Relaxed structures: MoN

The amount of W in MoN was varied, by putting it in place of one Mo atom (site 1 of 2) in cells of 32 and 8 atoms. In each cell the atoms and the lattice relaxed.

W substituting for Mo (site 1 of 2) in MoN (P63/mmc), 6.25% W, relaxed in PBEsol:
{"group": "P-6m2", "cell": {"a": 5.663, "c": 11.315}, "sites": [["Mo", "1b", 0, 0, 0.5], ["Mo", "2g", 0, 0, 0.2511], ["Mo", "3j", 0.5004, 0.0007, 0], ["Mo", "3k", 0.0002, 0.5001, 0.5], ["Mo", "6n", 0.5, 0, 0.2503], ["N", "2h", "1/3", "2/3", 0.3792], ["N", "2i", "2/3", "1/3", 0.1215], ["N", "6n", 0.1656, 0.3312, 0.12], ["N", "6n", 0.3336, 0.1668, 0.379], ["W", "1a", 0, 0, 0]]}

W substituting for Mo (site 1 of 2) in MoN (P63/mmc), 25% W, relaxed in PBEsol:
8
Lattice="2.8348 0 0 -1.4174 2.455 0 0 0 11.339" pbc="T T T"
N 0 1.637 1.486
W 0 0 2.835
N 0 1.637 4.184
Mo 0 0 5.693
N 1.417 0.818 7.129
Mo 0 0 8.504
N 1.417 0.818 9.88
Mo 0 0 11.315
